Relaxed structures: YCl

The amount of S in a sheet of YCl was varied, by putting it in place of one Cl atom in cells of 36, 16 and 8 atoms. In each cell the atoms and the in-plane lattice relaxed.

A sheet of YCl, relaxed in r2SCAN (VASP):
4
Lattice="3.7515 0 0 -1.8758 3.2489 0 0 0 19.3471" pbc="T T F"
Cl 1.876 1.083 6.515
Y 0 2.166 8.246
Y 0 0 11.101
Cl 1.876 1.083 12.832

A sheet of YCl, relaxed in LDA (GPAW):
4
Lattice="3.6115 0 0 -1.8058 3.1277 0 0 0 19.3471" pbc="T T F"
Cl 1.806 1.043 6.553
Y 0 2.085 8.281
Y 0 0 11.066
Cl 1.806 1.043 12.794

S substituting for Cl in a sheet of YCl, 5.56% S, relaxed in r2SCAN (VASP):
36
Lattice="11.3798 0 0 -5.6899 9.8552 0 0 0 19.3471" pbc="T T F"
Cl 5.751 0.991 6.541
Cl 9.422 0.991 6.541
Cl 7.587 4.38 6.494
Cl 0.06 4.485 6.541
Cl 3.734 4.485 6.541
Cl -1.776 7.664 6.541
Cl 5.569 7.664 6.541
Cl 1.897 7.665 6.659
S 1.897 1.095 6.768
Y -0.082 2.237 8.03
Y 3.875 2.237 8.03
Y -3.793 8.665 8.03
Y 7.587 2.214 8.225
Y -1.917 5.463 8.225
Y 5.711 5.463 8.225
Y 1.897 5.532 8.407
Y 0.049 8.732 8.407
Y 3.744 8.732 8.407
Y 5.726 3.306 10.946
Y 9.447 3.306 10.946
Y 7.587 6.528 10.946
Y 1.897 3.389 11.207
Y 0.032 6.589 11.152
Y 3.761 6.589 11.152
Y -1.807 9.803 11.207
Y 1.897 9.818 11.152
Y 5.6 9.803 11.207
Cl 7.587 4.38 12.677
Cl 1.897 1.095 12.802
Cl 5.678 1.191 12.801
Cl 9.495 1.191 12.801
Cl -0.077 4.322 12.801
Cl 3.87 4.322 12.801
Cl -1.986 7.628 12.801
Cl 5.779 7.628 12.801
Cl 1.897 7.665 12.897

S substituting for Cl in a sheet of YCl, 12.5% S, relaxed in r2SCAN (VASP):
16
Lattice="7.6715 0 0 -3.8358 6.6437 0 0 0 19.3471" pbc="T T F"
Cl 5.754 0.988 6.595
Cl 0.103 4.489 6.595
Cl 3.732 4.489 6.595
S 1.918 1.107 6.766
Y -0.028 2.231 8.102
Y 3.864 2.231 8.102
Y -1.918 5.504 8.102
Y 1.918 5.536 8.483
Y -1.918 3.322 10.857
Y 1.918 3.391 11.182
Y 0.06 6.609 11.182
Y 3.776 6.609 11.182
Cl 5.754 1.234 12.736
Cl -0.11 4.366 12.736
Cl 3.946 4.366 12.736
Cl 1.918 1.107 12.825

S substituting for Cl in a sheet of YCl, 25% S, relaxed in r2SCAN (VASP):
8
Lattice="5.7896 3.3426 0 -1.9514 3.38 0 0 0 19.3471" pbc="T T F"
Cl 3.658 4.365 6.611
S 1.946 1.123 6.813
Y -0.123 2.182 7.959
Y 3.809 2.199 8.32
Y 0.025 0.014 10.933
Y 2.078 3.453 11.288
Cl 1.888 1.09 12.746
Cl 4.045 4.588 12.718

S substituting for Cl in a sheet of YCl, 25% S, relaxed in LDA (GPAW):
8
Lattice="5.5817 3.2226 0 -1.875 3.2476 0 0 0 19.3471" pbc="T T F"
Cl 3.612 4.251 6.661
S 1.886 1.089 6.776
Y -0.044 2.14 8.067
Y 3.677 2.123 8.31
Y 0.012 0.007 10.988
Y 1.918 3.272 11.164
Cl 1.833 1.058 12.737
Cl 3.822 4.371 12.686
